Relaxed structures: MnFe2Si

In MnFe2Si, one Mn atom in 8 was replaced by Er or Lu. All runs used one cell of 32 atoms, in which the atoms and the lattice relaxed.

Lu substituting for Mn in MnFe2Si (Fm-3m), 1 in 8, spin-polarized, relaxed in PBEsol:
{"group": "Fm-3m", "cell": {"a": 11.137}, "sites": [["Fe", "32f", 0.1259, 0.1259, 0.3741], ["Fe", "32f", 0.131, 0.131, 0.131], ["Lu", "4a", 0, 0, 0], ["Mn", "4b", 0, 0, 0.5], ["Mn", "24d", 0, 0.25, 0.25], ["Si", "8c", 0.25, 0.25, 0.25], ["Si", "24e", 0, 0, 0.2548]]}
